Trigonal MoSbF6 from first principles

MoSbF6 was derived from MoBiF6 (R-3) by replacing Bi by Sb, then rearranging the Mo and Sb atoms into a pattern of space group P3.

The geometry is from PBEsol (VASP, 520 eV cutoff) under symmetry constraints. Single-point runs followed with the hybrid HSE06 (VASP).

Computing times, on virtual CPUs of a shared Intel Xeon server
Method | k-points | One run
PBEsol (VASP) | 5×5×2 | not given
r2SCAN (VASP) | 5×5×2 | not given
HSE06 (VASP) | 3×3×1 | not given
PBEsol+DMFT (w2dynamics) | 8×8×2 | 10 min on 16 CPUs
One run is the wall time to compute the 24-atom cell from scratch, at fixed geometry with those k-points, plus any analysis of its bands, orbitals and charges, which differs between methods. DMFT's k-points and times are for primitive cells, which can have fewer atoms, and one run covers its bands and all the iterations of its loop.

A machine-learned potential finds that this structure, once disturbed, distorts and gains at least 7 meV per atom. Spin-orbit coupling is left out of the properties listed below, though the crystal holds Sb. Bulk MoSbF6 (P3 order) was computed with parallel spins. At its relaxed geometry under PBEsol, one antiparallel start ends about 30 meV per magnetic atom lower, so the moment, gap and stability given are not the ground state's.

data_MoSbF6
_symmetry_space_group_name_H-M 'P3'
_symmetry_Int_Tables_number 143
_cell_length_a 5.485
_cell_length_b 5.485
_cell_length_c 14.813
_cell_angle_alpha 90
_cell_angle_beta 90
_cell_angle_gamma 120
loop_
_atom_site_label
_atom_site_fract_x
_atom_site_fract_y
_atom_site_fract_z
F1 0.3598 0.3156 0.4249
F2 0.2784 0.3235 0.7605
F3 0.6313 0.0176 0.074
F4 0.3787 0.0205 0.5891
F5 0.3337 0.0435 0.9164
F6 0.0527 0.3282 0.2506
Mo1 0.6667 0.3333 0.5073
Mo2 0 0 0.8406
Sb1 0.3333 0.6667 0.1596
Mo3 0.6667 0.3333 0.9923
Sb2 0 0 0.3435
Sb3 0.3333 0.6667 0.6724

Band gap (eV): PBEsol gives 1.35, HSE06 gives 3.48
Formation energy (eV/atom): PBEsol gives −2.209
Spin moment per atom (μB): PBEsol gives 0.37, HSE06 gives 0.38
Volume per atom (Å³): PBEsol gives 16.08

In PBEsol the valence edge is mainly Mo d; the conduction edge is mainly Mo d and Sb p. The machine-learned potential PET-OMat-S disagrees on the volume per atom, giving 18.51 Å³. Dynamical mean-field theory (PBEsol+DMFT in w2dynamics; U = 3.7 eV and J = 0.53 eV on Mo d; a static U of 12 eV on F p and 2 eV on Sb p) describes the paramagnet at 600 K. Such results depend on U and J. The paramagnet is an insulator, but the Monte Carlo doesn't settle the size of its gap. It has unscreened d moments of up to 2.9 μB.

At 0 K, the machine-learned potential PET-OMat-S finds it unstable, with imaginary vibration at the zone centre (down to 64i cm⁻¹).